Relaxed structures: BeCl2

A uniaxial stress strained BeCl2 along [001]. Positive strain is tensile. The atoms and the rest of the lattice relaxed, so that the only stress is the imposed one.

BeCl2 (Ibam), +1.5% uniaxial strain along [001], relaxed in r2SCAN+D3(BJ) (VASP):
{"group": "Ibam", "cell": {"a": 5.151, "b": 9.622, "c": 5.279}, "sites": [["Be", "4a", 0, 0, 0.25], ["Cl", "8j", 0.2119, 0.1135, 0]]}

BeCl2 (Ibam), +1.5% uniaxial strain along [001], relaxed in rev-vdW-DF2 (VASP):
{"group": "Ibam", "cell": {"a": 5.137, "b": 9.623, "c": 5.301}, "sites": [["Be", "4a", 0, 0, 0.25], ["Cl", "8j", 0.2132, 0.1139, 0]]}

BeCl2 (Ibam), +3% uniaxial strain along [001], relaxed in r2SCAN+D3(BJ) (VASP):
{"group": "Ibam", "cell": {"a": 5.162, "b": 9.557, "c": 5.357}, "sites": [["Be", "4a", 0, 0, 0.25], ["Cl", "8j", 0.2105, 0.1134, 0]]}

BeCl2 (Ibam), +3% uniaxial strain along [001], relaxed in rev-vdW-DF2 (VASP):
{"group": "Ibam", "cell": {"a": 5.145, "b": 9.563, "c": 5.379}, "sites": [["Be", "4a", 0, 0, 0.25], ["Cl", "8j", 0.212, 0.1138, 0]]}

BeCl2 (Ibam), +4.5% uniaxial strain along [001], relaxed in r2SCAN+D3(BJ) (VASP):
{"group": "Ibam", "cell": {"a": 5.178, "b": 9.49, "c": 5.435}, "sites": [["Be", "4a", 0, 0, 0.25], ["Cl", "8j", 0.2091, 0.1134, 0]]}

BeCl2 (Ibam), +4.5% uniaxial strain along [001], relaxed in rev-vdW-DF2 (VASP):
{"group": "Ibam", "cell": {"a": 5.157, "b": 9.501, "c": 5.458}, "sites": [["Be", "4a", 0, 0, 0.25], ["Cl", "8j", 0.2106, 0.1137, 0]]}

BeCl2 (Ibam), +4.5% uniaxial strain along [001], other dimensions held, relaxed in r2SCAN+D3(BJ) (VASP):
{"group": "Ibam", "cell": {"a": 5.144, "b": 9.683, "c": 5.435}, "sites": [["Be", "4a", 0, 0, 0.25], ["Cl", "8j", 0.2093, 0.1119, 0]]}

BeCl2 (Ibam), +4.5% uniaxial strain along [001], other dimensions held, relaxed in rev-vdW-DF2 (VASP):
{"group": "Ibam", "cell": {"a": 5.133, "b": 9.682, "c": 5.458}, "sites": [["Be", "4a", 0, 0, 0.25], ["Cl", "8j", 0.2105, 0.1124, 0]]}
